Relaxed structures: KAsF6

Films of KAsF6 with (010) faces were cut to different thicknesses. Each has the bulk's composition, and bare surfaces. Indices refer to the conventional cell of the ordered crystal (C2/m). The in-plane lattice was held at the bulk's, and all atoms relaxed.

KAsF6 (C2/m), relaxed in PBEsol:
{"group": "C2/m", "cell": {"a": 7.792, "b": 7.695, "c": 5.186, "beta": 125.96}, "sites": [["As", "2b", 0, 0.5, 0], ["F", "4i", 0.2309, 0, 0.6736], ["F", "8j", 0.0526, 0.3389, 0.8175], ["K", "2a", 0, 0, 0]]}

KAsF6 (C2/m), relaxed in r2SCAN:
{"group": "C2/m", "cell": {"a": 7.526, "b": 7.639, "c": 5.068, "beta": 124.49}, "sites": [["As", "2b", 0, 0.5, 0], ["F", "4i", 0.229, 0, 0.6784], ["F", "8j", 0.0551, 0.339, 0.8141], ["K", "2a", 0, 0, 0]]}

KAsF6 (C2/m), relaxed in r2SCAN+D4:
{"group": "C2/m", "cell": {"a": 7.479, "b": 7.58, "c": 5.034, "beta": 124.58}, "sites": [["As", "2b", 0, 0.5, 0], ["F", "4i", 0.2267, 0, 0.6772], ["F", "8j", 0.0542, 0.3378, 0.8116], ["K", "2a", 0, 0, 0]]}

The (010) surface of KAsF6 (C2/m), 3.8 Å film, relaxed in HSE06:
8
Lattice="6.4078 0.0533 0 -0.4572 5.2104 0 0 0 15.4796" pbc="T T F"
F 0.903 0.847 6.528
F 5.047 4.416 6.528
As 0 0 7.74
F 5.201 1.308 7.74
K 2.975 2.632 7.74
F 0.75 3.956 7.74
F 0.903 0.847 8.952
F 5.047 4.416 8.952

The (010) surface of KAsF6 (C2/m), 3.8 Å film, relaxed in PBEsol:
8
Lattice="6.3358 -0.0035 0 -0.4972 5.1621 0 0 0 15.4796" pbc="T T F"
F 0.916 0.852 6.515
F 4.922 4.307 6.515
As 0 0 7.74
F 5.123 1.269 7.74
K 2.919 2.579 7.74
F 0.716 3.89 7.74
F 0.916 0.852 8.964
F 4.922 4.307 8.964

The (010) surface of KAsF6 (C2/m), 3.8 Å film, relaxed in r2SCAN:
8
Lattice="6.2521 -0.1002 0 -0.5695 5.0373 0 0 0 15.4796" pbc="T T F"
F 0.915 0.838 6.522
F 4.767 4.099 6.522
As 0 0 7.74
F 5.06 1.171 7.74
K 2.841 2.469 7.74
F 0.622 3.766 7.74
F 0.915 0.838 8.958
F 4.767 4.099 8.958

The (010) surface of KAsF6 (C2/m), 3.8 Å film, relaxed in r2SCAN+D4:
8
Lattice="6.2105 -0.0958 0 -0.5626 4.9996 0 0 0 15.4796" pbc="T T F"
F 0.928 0.824 6.521
F 4.72 4.08 6.521
As 0 0 7.74
F 5.04 1.193 7.74
K 2.824 2.452 7.74
F 0.608 3.711 7.74
F 0.928 0.824 8.958
F 4.72 4.08 8.958

The (010) surface of KAsF6 (C2/m), 7.7 Å film, relaxed in HSE06:
16
Lattice="6.4078 0.0533 0 -0.4572 5.2104 0 0 0 19.3259" pbc="T T F"
F 0.533 1.125 6.287
F 5.418 4.139 6.287
As 0 0 7.463
F 4.815 0.767 7.504
F 1.136 4.497 7.504
K 2.975 2.632 7.977
F 0.5 1.103 8.724
F 5.451 4.161 8.724
F 2.475 1.529 10.602
F 3.475 3.735 10.602
K 0 0 11.349
F 4.568 1.919 11.822
F 1.383 3.345 11.822
As 2.975 2.632 11.863
F 2.442 1.507 13.039
F 3.508 3.757 13.039

The (010) surface of KAsF6 (C2/m), 7.7 Å film, relaxed in PBEsol:
16
Lattice="6.3358 -0.0035 0 -0.4972 5.1621 0 0 0 19.3259" pbc="T T F"
F 0.504 1.153 6.293
F 5.334 4.006 6.293
As 0 0 7.479
F 4.703 0.664 7.522
F 1.136 4.495 7.522
K 2.919 2.579 8
F 0.468 1.13 8.755
F 5.371 4.028 8.755
F 2.452 1.449 10.571
F 3.387 3.71 10.571
K 0 0 11.326
F 4.552 1.912 11.804
As 2.919 2.579 11.847
F 1.286 3.246 11.804
F 2.415 1.427 13.033
F 3.424 3.732 13.033

The (010) surface of KAsF6 (C2/m), 7.7 Å film, relaxed in r2SCAN:
16
Lattice="6.2521 -0.1002 0 -0.5695 5.0373 0 0 0 19.3259" pbc="T T F"
F 0.403 1.181 6.382
F 5.279 3.756 6.382
As 0 0 7.565
F 4.577 0.417 7.601
F 1.105 4.52 7.601
K 2.841 2.469 7.941
F 0.361 1.163 8.825
F 5.322 3.775 8.825
F 2.48 1.306 10.501
F 3.202 3.631 10.501
K 0 0 11.385
F 4.516 1.952 11.724
F 1.167 2.985 11.724
As 2.841 2.469 11.761
F 2.438 1.288 12.944
F 3.244 3.65 12.944

The (010) surface of KAsF6 (C2/m), 7.7 Å film, relaxed in r2SCAN+D4:
16
Lattice="6.2105 -0.0958 0 -0.5626 4.9996 0 0 0 19.3259" pbc="T T F"
F 0.383 1.187 6.412
F 5.265 3.717 6.412
As 0 0 7.596
F 4.526 0.389 7.631
F 1.121 4.515 7.631
K 2.824 2.452 7.932
F 0.337 1.17 8.854
F 5.311 3.734 8.854
F 2.487 1.282 10.472
F 3.161 3.622 10.472
K 0 0 11.394
F 4.508 1.967 11.695
As 2.824 2.452 11.73
F 1.14 2.937 11.695
F 2.441 1.265 12.914
F 3.207 3.639 12.914

The (010) surface of KAsF6 (C2/m), 11.5 Å film, relaxed in HSE06:
24
Lattice="6.4078 0.0533 0 -0.4572 5.2104 0 0 0 23.1723" pbc="T T F"
F 0.66 1.058 6.406
F 5.291 4.205 6.406
As 0 0 7.591
F 4.915 0.944 7.603
F 1.036 4.32 7.603
K 2.975 2.632 7.797
F 0.628 1.035 8.844
F 5.323 4.229 8.844
F 3.178 1.432 10.359
F 2.772 3.832 10.359
K 0 0 11.586
F 1.256 2.365 11.586
As 2.975 2.632 11.586
F 4.695 2.899 11.586
F 3.178 1.432 12.814
F 2.772 3.832 12.814
F 0.628 1.035 14.328
F 5.323 4.229 14.328
K 2.975 2.632 15.375
As 0 0 15.581
F 4.915 0.944 15.569
F 1.036 4.32 15.569
F 0.66 1.058 16.766
F 5.291 4.205 16.766

The (010) surface of KAsF6 (C2/m), 11.5 Å film, relaxed in PBEsol:
24
Lattice="6.3358 -0.0035 0 -0.4972 5.1621 0 0 0 23.1723" pbc="T T F"
F 0.53 1.143 6.442
F 5.309 4.016 6.442
As 0 0 7.638
F 4.72 0.697 7.651
F 1.119 4.462 7.651
K 2.919 2.579 7.835
F 0.495 1.118 8.904
F 5.343 4.04 8.904
F 2.965 1.35 10.347
F 2.874 3.809 10.347
K 0 0 11.586
F 1.16 2.523 11.586
As 2.919 2.579 11.586
F 4.679 2.636 11.586
F 2.965 1.35 12.826
F 2.874 3.809 12.826
F 0.495 1.118 14.268
F 5.343 4.04 14.268
K 2.919 2.579 15.337
As 0 0 15.535
F 4.72 0.697 15.522
F 1.119 4.462 15.522
F 0.53 1.143 16.731
F 5.309 4.016 16.731

The (010) surface of KAsF6 (C2/m), 11.5 Å film, relaxed in r2SCAN:
24
Lattice="6.2521 -0.1002 0 -0.5695 5.0373 0 0 0 23.1723" pbc="T T F"
F 0.411 1.178 6.491
F 5.272 3.759 6.491
As 0 0 7.683
F 4.581 0.426 7.698
F 1.102 4.511 7.698
K 2.841 2.469 7.835
F 0.368 1.16 8.935
F 5.315 3.777 8.935
F 2.712 1.251 10.357
F 2.971 3.686 10.357
K 0 0 11.586
F 4.579 2.287 11.586
As 2.841 2.469 11.586
F 1.103 2.65 11.586
F 2.712 1.251 12.815
F 2.971 3.686 12.815
F 0.368 1.16 14.238
F 5.315 3.777 14.238
K 2.841 2.469 15.337
As 0 0 15.489
F 4.581 0.426 15.474
F 1.102 4.511 15.474
F 0.411 1.178 16.681
F 5.272 3.759 16.681

The (010) surface of KAsF6 (C2/m), 11.5 Å film, relaxed in r2SCAN+D4:
24
Lattice="6.2105 -0.0958 0 -0.5626 4.9996 0 0 0 23.1723" pbc="T T F"
F 0.384 1.186 6.528
F 5.264 3.718 6.528
As 0 0 7.721
F 4.527 0.389 7.735
F 1.121 4.515 7.735
K 2.824 2.452 7.849
F 0.338 1.169 8.971
F 5.31 3.735 8.971
F 2.686 1.236 10.358
F 2.962 3.668 10.358
K 0 0 11.586
F 4.56 2.258 11.586
As 2.824 2.452 11.586
F 1.088 2.645 11.586
F 2.686 1.236 12.815
F 2.962 3.668 12.815
F 0.338 1.169 14.201
F 5.31 3.735 14.201
K 2.824 2.452 15.324
F 4.527 0.389 15.437
F 1.121 4.515 15.437
As 0 0 15.451
F 0.384 1.186 16.645
F 5.264 3.718 16.645

The (010) surface of KAsF6 (C2/m), 15.4 Å film, relaxed in HSE06:
32
Lattice="6.4078 0.0533 0 -0.4572 5.2104 0 0 0 27.0187" pbc="T T F"
F 0.535 1.124 6.331
F 5.416 4.14 6.331
As 0 0 7.514
F 4.816 0.766 7.537
F 1.135 4.497 7.537
K 2.975 2.632 7.821
F 0.5 1.103 8.769
F 5.45 4.161 8.769
F 2.774 1.428 10.409
F 3.177 3.836 10.409
K 0 0 11.463
F 4.693 2.351 11.622
As 2.975 2.632 11.64
F 1.257 2.912 11.622
F 2.774 1.431 12.863
F 3.177 3.833 12.863
F 0.202 1.201 14.155
F 5.749 4.063 14.155
As 0 0 15.379
F 4.69 0.334 15.397
F 1.261 4.93 15.397
K 2.975 2.632 15.555
F 0.202 1.204 16.61
F 5.749 4.06 16.61
F 2.475 1.529 18.25
F 3.476 3.735 18.25
K 0 0 19.198
F 4.567 1.919 19.482
As 2.975 2.632 19.505
F 1.383 3.345 19.482
F 2.441 1.508 20.687
F 3.51 3.756 20.687

The (010) surface of KAsF6 (C2/m), 15.4 Å film, relaxed in PBEsol:
32
Lattice="6.3358 -0.0035 0 -0.4972 5.1621 0 0 0 27.0187" pbc="T T F"
F 0.517 1.147 6.378
F 5.322 4.011 6.378
As 0 0 7.57
F 4.711 0.679 7.594
F 1.128 4.48 7.594
K 2.919 2.579 7.883
F 0.479 1.125 8.839
F 5.359 4.034 8.839
F 2.76 1.355 10.42
F 3.079 3.803 10.42
K 0 0 11.48
F 4.665 2.359 11.643
F 1.174 2.8 11.643
As 2.919 2.579 11.663
F 2.759 1.36 12.9
F 3.08 3.799 12.9
F 0.161 1.219 14.119
F 5.678 3.939 14.119
As 0 0 15.355
F 4.59 0.217 15.376
F 1.248 4.942 15.376
K 2.919 2.579 15.539
F 0.159 1.224 16.599
F 5.679 3.935 16.599
F 2.44 1.454 18.179
F 3.399 3.704 18.179
K 0 0 19.136
F 4.544 1.897 19.425
As 2.919 2.579 19.449
F 1.294 3.261 19.425
F 2.402 1.432 20.641
F 3.436 3.727 20.641

The (010) surface of KAsF6 (C2/m), 15.4 Å film, relaxed in r2SCAN:
32
Lattice="6.2521 -0.1002 0 -0.5695 5.0373 0 0 0 27.0187" pbc="T T F"
F 0.412 1.178 6.474
F 5.271 3.759 6.474
As 0 0 7.663
F 4.582 0.428 7.685
F 1.101 4.509 7.685
K 2.841 2.469 7.889
F 0.371 1.16 8.917
F 5.312 3.777 8.917
F 2.664 1.256 10.424
F 3.018 3.681 10.424
K 0 0 11.524
F 4.571 2.225 11.642
F 1.111 2.712 11.642
As 2.841 2.469 11.657
F 2.664 1.258 12.884
F 3.018 3.679 12.884
F 0.177 1.21 14.135
F 5.506 3.727 14.135
As 0 0 15.362
F 4.522 0.143 15.377
F 1.16 4.794 15.377
K 2.841 2.469 15.495
F 0.177 1.213 16.595
F 5.506 3.724 16.595
F 2.47 1.309 18.102
F 3.212 3.628 18.102
K 0 0 19.13
F 4.512 1.94 19.334
F 1.171 2.997 19.334
As 2.841 2.469 19.356
F 2.429 1.291 20.545
F 3.253 3.646 20.545

The (010) surface of KAsF6 (C2/m), 15.4 Å film, relaxed in r2SCAN+D4:
32
Lattice="6.2105 -0.0958 0 -0.5626 4.9996 0 0 0 27.0187" pbc="T T F"
F 0.392 1.184 6.527
F 5.256 3.72 6.527
As 0 0 7.718
F 4.53 0.401 7.739
F 1.117 4.503 7.739
K 2.824 2.452 7.913
F 0.347 1.167 8.969
F 5.301 3.736 8.969
F 2.648 1.239 10.432
F 3 3.664 10.432
K 0 0 11.547
F 4.553 2.208 11.65
As 2.824 2.452 11.664
F 1.095 2.696 11.65
F 2.647 1.242 12.89
F 3.001 3.662 12.89
F 0.177 1.21 14.128
F 5.471 3.693 14.128
As 0 0 15.355
F 4.481 0.148 15.368
F 1.167 4.756 15.368
K 2.824 2.452 15.472
F 0.176 1.213 16.587
F 5.472 3.691 16.587
F 2.477 1.285 18.049
F 3.171 3.619 18.049
K 0 0 19.106
F 4.504 1.955 19.28
As 2.824 2.452 19.301
F 1.144 2.949 19.28
F 2.432 1.268 20.491
F 3.216 3.636 20.491
